Relaxed structures: CsP2H3O6

One point defect at a time was put into CsP2H3O6: O vacancy (site 2 of 6); O vacancy (site 3 of 6). The perfect cell has 24 atoms. Its lattice was held, and the atoms relaxed.

CsP2H3O6 (P-1), relaxed in HSE06 (our DFT code):
{"group": "P-1", "cell": {"a": 7.538, "b": 7.646, "c": 7.985, "alpha": 88.61, "beta": 64.58, "gamma": 61.79}, "sites": [["Cs", "2i", 0.0396, 0.3025, 0.2702], ["H", "2i", 0.0923, 0.7894, 0.2594], ["H", "2i", 0.383, 0.2169, 0.8205], ["H", "2i", 0.4546, 0.7183, 0.6832], ["O", "2i", 0.1421, 0.2065, 0.6327], ["O", "2i", 0.2406, 0.788, 0.1979], ["O", "2i", 0.3368, 0.8382, 0.6503], ["O", "2i", 0.3485, 0.4105, 0.8762], ["O", "2i", 0.3873, 0.4444, 0.2794], ["O", "2i", 0.3972, 0.0761, 0.7949], ["P", "2i", 0.3486, 0.0347, 0.6341], ["P", "2i", 0.4554, 0.5681, 0.1419]]}

CsP2H3O6 (P-1), relaxed in PBEsol (VASP):
{"group": "P-1", "cell": {"a": 7.429, "b": 7.567, "c": 7.86, "alpha": 89.08, "beta": 64.34, "gamma": 61.87}, "sites": [["Cs", "2i", 0.0452, 0.2921, 0.2692], ["H", "2i", 0.073, 0.7948, 0.2711], ["H", "2i", 0.3748, 0.2296, 0.8279], ["H", "2i", 0.4665, 0.7018, 0.6818], ["O", "2i", 0.1345, 0.2074, 0.6339], ["O", "2i", 0.2341, 0.7937, 0.2039], ["O", "2i", 0.3363, 0.8315, 0.6471], ["O", "2i", 0.3421, 0.4127, 0.8756], ["O", "2i", 0.3824, 0.4461, 0.2862], ["O", "2i", 0.3897, 0.078, 0.8029], ["P", "2i", 0.3468, 0.031, 0.6362], ["P", "2i", 0.4519, 0.5723, 0.1445]]}

CsP2H3O6 (P-1), relaxed in r2SCAN (our DFT code):
{"group": "P-1", "cell": {"a": 7.471, "b": 7.59, "c": 7.832, "alpha": 88.84, "beta": 64.66, "gamma": 61.64}, "sites": [["Cs", "2i", 0.0408, 0.302, 0.2706], ["H", "2i", 0.0899, 0.7943, 0.2601], ["H", "2i", 0.3827, 0.2135, 0.8258], ["H", "2i", 0.4571, 0.7116, 0.6785], ["O", "2i", 0.1381, 0.2112, 0.638], ["O", "2i", 0.2399, 0.794, 0.2001], ["O", "2i", 0.3344, 0.8357, 0.6466], ["O", "2i", 0.3438, 0.4118, 0.8757], ["O", "2i", 0.3837, 0.4484, 0.2862], ["O", "2i", 0.3988, 0.0695, 0.8009], ["P", "2i", 0.3477, 0.0332, 0.6358], ["P", "2i", 0.4555, 0.5703, 0.1439]]}

CsP2H3O6 (P-1), relaxed in r2SCAN+rVV10 (our DFT code):
{"group": "P-1", "cell": {"a": 7.379, "b": 7.52, "c": 7.621, "alpha": 88.7, "beta": 65.44, "gamma": 61.54}, "sites": [["Cs", "2i", 0.0404, 0.3036, 0.2693], ["H", "2i", 0.0877, 0.7992, 0.255], ["H", "2i", 0.3878, 0.2004, 0.8313], ["H", "2i", 0.4628, 0.6996, 0.6691], ["O", "2i", 0.1363, 0.212, 0.6425], ["O", "2i", 0.2381, 0.8004, 0.1928], ["O", "2i", 0.3357, 0.8291, 0.6382], ["O", "2i", 0.3442, 0.4043, 0.8751], ["O", "2i", 0.3783, 0.4589, 0.2961], ["O", "2i", 0.405, 0.055, 0.8066], ["P", "2i", 0.3489, 0.028, 0.6361], ["P", "2i", 0.4537, 0.5765, 0.1449]]}

CsP2H3O6 (P-1), relaxed in WC (SIESTA):
{"group": "P-1", "cell": {"a": 7.44, "b": 7.594, "c": 7.756, "alpha": 87.84, "beta": 63.56, "gamma": 61.67}, "sites": [["Cs", "2i", 0.0505, 0.2848, 0.2688], ["H", "2i", 0.0636, 0.7897, 0.2618], ["H", "2i", 0.3909, 0.2257, 0.8258], ["H", "2i", 0.4697, 0.7017, 0.6846], ["O", "2i", 0.1348, 0.2175, 0.6495], ["O", "2i", 0.2258, 0.7947, 0.1985], ["O", "2i", 0.3302, 0.8362, 0.6584], ["O", "2i", 0.3491, 0.407, 0.8722], ["O", "2i", 0.3723, 0.4488, 0.2945], ["O", "2i", 0.413, 0.068, 0.802], ["P", "2i", 0.3514, 0.0314, 0.6427], ["P", "2i", 0.4451, 0.5755, 0.1458]]}

A neutral O vacancy (site 2 of 6) in CsP2H3O6 (P-1), 24-atom cell, relaxed in HSE06 (our DFT code):
23
Lattice="7.5373 -0.0574 -0.0094 3.6659 6.7099 -0.0655 3.4249 -1.5817 7.0381" pbc="T T T"
O 7.497 3.706 0.797
P 5.999 3.534 0.963
H 8.159 4.929 1.206
H 5.422 4.783 1.288
O 8.634 5.83 1.399
Cs 2.318 1.787 1.938
O 5.527 2.527 1.989
H 6.254 1.303 2.25
O 6.804 0.451 2.478
P 9.694 5.823 2.546
O 10.57 4.635 2.619
O 3.92 0.396 4.416
P 4.856 -0.767 4.459
O 7.749 4.601 4.505
H 8.3 3.749 4.758
Cs 12.231 3.498 5.047
O 9.039 2.572 5.073
H 10.089 0.201 5.174
O 5.872 -0.76 5.639
O 9.19 0.111 5.615
H 6.395 0.124 5.806
P 8.565 1.5 6.024
O 7.077 1.332 6.19

A neutral O vacancy (site 2 of 6) in CsP2H3O6 (P-1), 24-atom cell, relaxed in PBEsol (VASP):
23
Lattice="7.4292 -0.0537 0.0051 3.6158 6.6466 -0.0931 3.3881 -1.6021 6.9095" pbc="T T T"
O 7.416 3.665 0.775
P 5.902 3.513 0.964
H 8.033 4.827 1.124
H 5.328 4.772 1.312
O 8.539 5.774 1.301
Cs 2.287 1.746 1.902
O 5.439 2.497 2.008
H 6.16 1.356 2.23
O 6.753 0.472 2.457
O 10.485 4.569 2.542
P 9.594 5.768 2.462
O 3.816 0.367 4.332
P 4.776 -0.812 4.387
O 7.61 4.491 4.37
H 8.202 3.594 4.648
O 8.923 2.528 4.94
H 10.038 0.161 5.015
Cs 12.051 3.508 4.964
O 9.078 0.059 5.496
O 5.767 -0.787 5.595
H 6.315 0.153 5.747
P 8.445 1.435 5.896
O 6.935 1.301 6.058

A neutral O vacancy (site 2 of 6) in CsP2H3O6 (P-1), 24-atom cell, relaxed in r2SCAN (our DFT code):
23
Lattice="7.4709 -0.0446 -0.0315 3.6448 6.6569 -0.0872 3.3713 -1.5749 6.8918" pbc="T T T"
O 7.454 3.671 0.761
P 5.95 3.533 0.942
H 8.084 4.916 1.116
H 5.404 4.8 1.263
O 8.552 5.834 1.293
Cs 2.302 1.729 1.887
O 5.464 2.538 1.978
H 6.211 1.329 2.214
O 6.77 0.471 2.42
P 9.621 5.793 2.439
O 10.487 4.591 2.483
P 4.799 -0.77 4.367
O 3.884 0.417 4.354
O 7.641 4.557 4.352
H 8.199 3.69 4.593
O 8.947 2.544 4.892
Cs 12.106 3.477 4.919
H 9.99 0.185 5.055
O 9.077 0.089 5.482
O 5.818 -0.809 5.552
H 6.33 0.092 5.704
P 8.457 1.49 5.864
O 6.962 1.337 6.021

A neutral O vacancy (site 2 of 6) in CsP2H3O6 (P-1), 24-atom cell, relaxed in r2SCAN+rVV10 (our DFT code):
23
Lattice="7.3784 -0.0318 -0.1057 3.6113 6.5958 -0.0776 3.2576 -1.5071 6.7225" pbc="T T T"
O 7.37 3.707 0.707
P 5.868 3.563 0.897
H 7.961 4.975 1.015
H 5.307 4.834 1.177
O 8.426 5.899 1.188
Cs 2.258 1.718 1.831
O 5.394 2.593 1.964
H 6.141 1.406 2.177
O 10.344 4.587 2.328
P 9.498 5.804 2.329
O 6.701 0.532 2.355
P 4.694 -0.757 4.236
O 7.474 4.529 4.162
O 3.806 0.451 4.275
H 8.026 3.64 4.378
O 8.762 2.514 4.657
Cs 11.916 3.484 4.749
H 9.84 0.2 4.907
O 8.932 0.093 5.35
O 5.705 -0.864 5.427
H 6.21 0.042 5.576
P 8.283 1.494 5.671
O 6.791 1.325 5.831

A neutral O vacancy (site 2 of 6) in CsP2H3O6 (P-1), 24-atom cell, relaxed in WC (SIESTA):
23
Lattice="7.4397 -0.0362 0.033 3.6367 6.6669 -0.0075 3.4158 -1.523 6.7948" pbc="T T T"
O 7.403 3.749 0.843
P 5.874 3.559 1.008
H 7.957 4.909 1.207
H 5.235 4.814 1.33
O 8.444 5.888 1.381
Cs 2.302 1.735 1.878
O 5.411 2.538 2.073
H 6.128 1.408 2.214
O 6.751 0.51 2.382
O 10.454 4.598 2.489
P 9.581 5.831 2.48
P 4.854 -0.773 4.374
O 3.928 0.459 4.392
O 7.654 4.573 4.457
H 8.274 3.65 4.661
O 8.998 2.595 4.855
H 10.207 0.253 5.023
Cs 12.067 3.653 4.972
O 5.927 -0.789 5.527
O 9.184 0.119 5.464
H 6.446 0.202 5.666
P 8.513 1.492 5.824
O 6.985 1.352 5.958

A neutral O vacancy (site 3 of 6) in CsP2H3O6 (P-1), 24-atom cell, relaxed in HSE06 (our DFT code):
23
Lattice="7.5373 -0.0574 -0.0094 3.6659 6.7099 -0.0655 3.4249 -1.5817 7.0381" pbc="T T T"
O 7.474 3.73 0.787
P 5.981 3.533 0.896
H 8.095 4.951 1.219
O 5.325 4.932 1.265
O 8.57 5.859 1.421
H 4.435 4.847 1.715
O 5.488 2.5 1.891
Cs 2.312 1.49 1.955
H 6.211 1.344 2.199
O 6.769 0.485 2.453
O 10.582 4.683 2.513
P 9.658 5.86 2.538
P 4.912 -0.751 4.514
O 4.134 0.533 4.537
O 7.82 4.683 4.645
H 8.561 3.382 4.874
O 9.117 2.544 5.005
Cs 12.308 3.632 5.021
H 10.242 0.283 5.248
O 9.292 0.123 5.526
O 6.087 -0.722 5.602
H 6.589 0.124 5.635
P 8.48 1.43 5.975

A neutral O vacancy (site 3 of 6) in CsP2H3O6 (P-1), 24-atom cell, relaxed in PBEsol (VASP):
23
Lattice="7.4292 -0.0537 0.0051 3.6158 6.6466 -0.0931 3.3881 -1.6021 6.9095" pbc="T T T"
O 7.404 3.675 0.751
P 5.89 3.507 0.854
H 7.971 4.83 1.15
O 5.224 4.88 1.247
O 8.452 5.795 1.355
H 4.274 4.786 1.732
Cs 2.258 1.38 1.927
O 5.418 2.466 1.906
H 6.061 1.511 2.129
O 6.721 0.507 2.418
O 10.477 4.603 2.429
P 9.569 5.826 2.452
P 4.89 -0.769 4.463
O 4.071 0.512 4.489
O 7.722 4.594 4.575
H 8.386 3.387 4.746
O 8.948 2.479 4.852
Cs 12.104 3.592 4.953
H 10.178 0.227 5.084
O 9.182 0.04 5.366
O 6.048 -0.734 5.574
H 6.596 0.13 5.597
P 8.347 1.334 5.806

A neutral O vacancy (site 3 of 6) in CsP2H3O6 (P-1), 24-atom cell, relaxed in r2SCAN (our DFT code):
23
Lattice="7.4709 -0.0446 -0.0315 3.6448 6.6569 -0.0872 3.3713 -1.5749 6.8918" pbc="T T T"
O 7.441 3.685 0.739
P 5.943 3.512 0.87
H 8.025 4.946 1.123
O 5.311 4.923 1.241
O 8.489 5.864 1.31
H 4.404 4.835 1.67
Cs 2.291 1.491 1.894
O 5.452 2.492 1.891
H 6.166 1.382 2.158
O 6.739 0.492 2.396
O 10.476 4.623 2.383
P 9.582 5.827 2.431
P 4.85 -0.747 4.419
O 4.089 0.55 4.463
O 7.704 4.644 4.51
H 8.443 3.365 4.714
O 9.004 2.518 4.841
Cs 12.181 3.591 4.889
H 10.131 0.265 5.11
O 9.173 0.09 5.372
O 6.027 -0.759 5.512
H 6.54 0.091 5.546
P 8.363 1.405 5.815

A neutral O vacancy (site 3 of 6) in CsP2H3O6 (P-1), 24-atom cell, relaxed in r2SCAN+rVV10 (our DFT code):
23
Lattice="7.3784 -0.0318 -0.1057 3.6113 6.5958 -0.0776 3.2576 -1.5071 6.7225" pbc="T T T"
O 7.362 3.717 0.665
P 5.867 3.534 0.82
H 7.903 5.002 1.013
O 5.219 4.947 1.142
O 8.364 5.925 1.202
H 4.319 4.85 1.591
Cs 2.248 1.522 1.82
O 5.399 2.55 1.888
H 6.103 1.452 2.126
O 10.322 4.608 2.233
O 6.673 0.54 2.337
P 9.454 5.831 2.323
P 4.746 -0.734 4.292
O 7.534 4.611 4.338
O 4.009 0.576 4.383
H 8.245 3.332 4.498
O 8.794 2.469 4.606
Cs 11.994 3.575 4.72
H 9.976 0.275 4.965
O 9.027 0.078 5.248
O 5.917 -0.808 5.385
H 6.438 0.041 5.434
P 8.182 1.388 5.63

A neutral O vacancy (site 3 of 6) in CsP2H3O6 (P-1), 24-atom cell, relaxed in WC (SIESTA):
23
Lattice="7.4397 -0.0362 0.033 3.6367 6.6669 -0.0075 3.4158 -1.523 6.7948" pbc="T T T"
O 7.397 3.746 0.804
P 5.862 3.553 0.902
H 7.889 4.845 1.21
O 5.178 4.937 1.261
O 8.366 5.869 1.442
H 4.197 4.818 1.729
Cs 2.299 1.374 1.91
O 5.401 2.508 1.969
H 6.075 1.5 2.124
O 6.728 0.528 2.333
O 10.441 4.626 2.416
P 9.546 5.878 2.477
P 4.969 -0.704 4.452
O 4.174 0.608 4.529
H 8.447 3.501 4.745
O 7.795 4.685 4.68
O 9.002 2.557 4.767
Cs 12.155 3.706 4.958
H 10.305 0.328 5.097
O 9.289 0.107 5.341
O 6.201 -0.695 5.499
H 6.742 0.199 5.512
P 8.404 1.401 5.737
